Crystal record: Sc3In3HfSe8 (R-3m)

The starting structure is a calculated one from the Alexandria database (agm004690109).

Method
Our DFT code relaxed the cell in r2SCAN, with our DFT code's soft PAW datasets, plane waves to 500 eV, Gaussian smearing of 0.02 eV. That geometry also served for the hybrid HSE06 (VASP). A copy was also relaxed with PBEsol (our DFT code) and the machine-learned potential PET-OMAD-S+D3(BJ).

Computing times, on virtual CPUs of a shared AMD EPYC server
Method | k-points | One run
r2SCAN (our DFT code) | 4×4×4 | 98 s on 1 CPU
r2SCAN (VASP) | 4×4×4 | not given
PBEsol (our DFT code) | 4×4×4 | 62 s on 1 CPU
mBJ (VASP) | 4×4×4 | not given
HSEsol (VASP) | 2×2×2 | not given
HSE06 (VASP) | 2×2×2 | not given
PET-OMAD-S+D3(BJ) | n/a | under 1 s on 1 CPU
One run is the wall time to compute the 15-atom cell from scratch, at fixed geometry with those k-points, plus any analysis of its bands, orbitals and charges, which differs between methods.

Properties
Property | r2SCAN | HSE06 | PBEsol | PET-OMAD-S+D3(BJ)
Band gap (eV) | 0.23 | 0.56 | 0.00 | n/a
Formation energy (eV/atom) | −1.415 | n/a | −1.217 | −1.196
Volume per atom (Å³) | 26.73 | n/a | 25.33 | 23.86
Bulk modulus (GPa) | n/a | n/a | 40 | 41
Shear modulus (GPa) | n/a | n/a | 28 | 30
Debye temperature from elasticity (K) | n/a | n/a | 248 | 255
Highest TO phonon at Γ (cm⁻¹) | 267 | n/a | 269 | 285

The r2SCAN gap is so narrow that the bands may be crossed or inverted.

Stability
At 0 K, r2SCAN finds no imaginary vibration at the zone centre.

Structure
The crystal is trigonal (R-3m). Its primitive cell in POSCAR format:
Sc3In3HfSe8
1.0
3.88 2.2401 7.6873
-3.88 2.2401 7.6873
0 -4.4803 7.6873
Sc Se In Hf
3 8 3 1
Direct
0 0 0.5
0.5 0 0
0 0.5 0
0.2326 0.2326 0.2326
0.7674 0.7674 0.7674
0.731 0.237 0.731
0.269 0.763 0.269
0.731 0.731 0.237
0.269 0.269 0.763
0.237 0.731 0.731
0.763 0.269 0.269
0.5 0.5 0
0 0.5 0.5
0.5 0 0.5
0.5 0.5 0.5

Hf has 6 Se at 2.69 Å; Sc has 6 Se at 2.71 to 2.72 Å; In has 6 Se at 3.21 to 3.23 Å.